Crystal record: CaGa2Bi2O7 (R32)

This crystal was modelled from CaGa2As2O7 (R32) by replacing As by Sb, then replacing Sb by Bi.

Method
The geometry is from r2SCAN (our DFT code, 500 eV cutoff) under symmetry constraints. Single-point runs followed with the hybrid HSE06 (VASP). Values from PBEsol (our DFT code) follow a separate relaxation.

Computing times, on virtual CPUs of a shared AMD EPYC server
Method | k-points | One run
r2SCAN (our DFT code) | 6×6×6 | 1.7 min on 1 CPU
PBEsol (our DFT code) | 6×6×6 | 63 s on 1 CPU
r2SCAN+D3(BJ) (our DFT code) | 6×6×6 | 2.6 min on 2 CPUs
HSE06 (VASP) | 3×3×3 | not given
HISS (our DFT code) | 3×3×3 | 89 s on 1 CPU
HSE06+BSE (VASP) | 5×5×5 | not given
One run is the wall time to compute the 12-atom cell from scratch, at fixed geometry with those k-points, plus any analysis of its bands, orbitals and charges, which differs between methods. The time of a method with +BSE in its name includes its semilocal bands and screening, but not the run whose gap it borrows.

A machine-learned potential finds that this structure, once disturbed, distorts and gains at least 9 meV per atom. Spin-orbit coupling is left out of the properties listed below, though the crystal holds Bi.

Structure
The crystal is trigonal (R32). Its primitive cell in POSCAR format:
CaGa2Bi2O7
1.0
-5.4086 0 0
2.7043 -4.684 0
2.7043 1.5613 7.6859
O Ca Ga Bi
7 1 2 2
Direct
0 0.5 0.5
0.5216 0.9374 0.8058
0.8684 0.5842 0.8058
0.2216 0.2842 0.8058
0.1316 0.7158 0.1942
0.7784 0.0626 0.1942
0.4784 0.4158 0.1942
0 0 0
0.8408 0.4204 0.2613
0.1592 0.5796 0.7387
0.4393 0.2197 0.659
0.5607 0.7803 0.341

Properties
Property | Method and value
Band gap (eV) | r2SCAN gives 3.62, HSE06 gives 4.43, PBEsol gives 3.08
Formation energy (eV/atom) | r2SCAN gives −1.898, PBEsol gives −1.772
Volume per atom (Å³) | r2SCAN gives 16.23, PBEsol gives 16.11
Harmonic-mean electron mass (m_e) | r2SCAN gives 0.904, PBEsol gives 0.912
Harmonic-mean hole mass (m_e) | PBEsol gives 2.83

In r2SCAN the gap is indirect; the valence edge is mainly O p; the conduction edge is mainly Bi p and O p. Excitons were added by the Bethe-Salpeter equation (HSE06+BSE, in VASP), on PBEsol bands moved rigidly to the gap of HSE06. In tests, such excitons' binding energies lay up to 35% above those of published calculations. The ions are held still. In a polar crystal their screening weakens the real binding, at times severalfold if it is well under 1 eV. The equation's k-mesh and limited bands can put its refractive index 5% off, or 10% near the absorption edge. HSE06's gap is often 1 to 3 eV too narrow in a wide-gap crystal, and about 1 eV in a thin film, which puts the excitons too low by as much, and an index up to 15% too high. In HSE06+BSE, the lowest direct exciton's binding energy is 0.64 eV, the lowest bright exciton's energy is 3.86 eV and the mean refractive index at 589 nm is 2.14. The binding energy counts from the smallest direct gap, and that exciton is bright.

Stability
At 0 K, r2SCAN finds it unstable, with imaginary vibration at the zone centre (down to 52i cm⁻¹).